Relaxed structures: LiTi3Se6

In LiTi3Se6, every Ti atom was replaced by V, Zr or Mo. Each began in the structure of LiTi3Se6, and the atoms and the lattice relaxed within its symmetry.

LiMo3Se6 (P-3m1), held on the lattice of LiTi3Se6, relaxed in PBE+D3(BJ) (VASP):
{"group": "P-3m1", "cell": {"a": 3.514, "c": 18.108}, "sites": [["Li", "1b", 0, 0, 0.5], ["Mo", "1a", 0, 0, 0], ["Mo", "2c", 0, 0, 0.3209], ["Se", "2d", "1/3", "2/3", 0.2339], ["Se", "2d", "1/3", "2/3", 0.5897], ["Se", "2d", "1/3", "2/3", 0.9123]]}
